Computed properties of Pb4MnFeSe4Te2 (P3m1)

Pb4MnFeSe4Te2 was derived from Pb2MnSe2Te (P3m1; itself made from PbSe by substitution) by making a 1 + 1 superlattice of Mn and Fe (0001) planes (on the ordered crystal's own axes).

Method
VASP relaxed the cell in PBEsol, with PBE PAW potentials (Mn_pv, Fe, Se, Te, Pb_d), a 500 eV cutoff, Gaussian smearing of 0.1 eV. That geometry also served for PBE (GPAW). A copy was also relaxed with the machine-learned potential PET-OMat-S.

Computing times, on virtual CPUs of a shared server
Method | k-points | One run
PBEsol (VASP) | 9×9×2 | not given
PBE (GPAW) | 9×9×2 | 8.5 min on 8 CPUs
HSE06 (VASP) | 5×5×1 | not given
PET-OMat-S | n/a | under 1 s on 1 CPU
One run is the wall time to compute the 12-atom cell from scratch, at fixed geometry with those k-points, plus any analysis of its bands, orbitals and charges, which differs between methods.

The formation energy's elemental references include antiferromagnetic fcc Mn. The spins were started parallel, and another order may lie lower.

Structure
The crystal is trigonal (P3m1). Its primitive cell in extended XYZ format, in Å:
12
Lattice="4.1545 0 0 -2.0772 3.5979 0 0 0 20.8775" pbc="T T T"
Fe 2.077 1.199 6.763
Mn 2.077 1.199 17.228
Se 2.077 1.199 1.885
Se 2.077 1.199 12.2
Se 0 0 5.612
Se 0 0 15.946
Te 0 2.399 8.256
Te 0 2.399 18.819
Pb 0 0 10.352
Pb 0 0 0.055
Pb 0 2.399 3.708
Pb 0 2.399 14.002

Properties
Property | PBEsol | PET-OMat-S | PBE
Formation energy (eV/atom) | −0.260 | −0.316 | n/a
Spin moment per atom (μB) | 0.73 | n/a | 0.73
Volume per atom (Å³) | 26.01 | 27.53 | n/a
Bulk modulus (GPa) | n/a | 46 | n/a

It has no band gap in PBEsol, and the states at the Fermi level are mainly Fe d.

Stability
At 0 K, PET-OMat-S finds no imaginary vibration in a supercell of 48 atoms.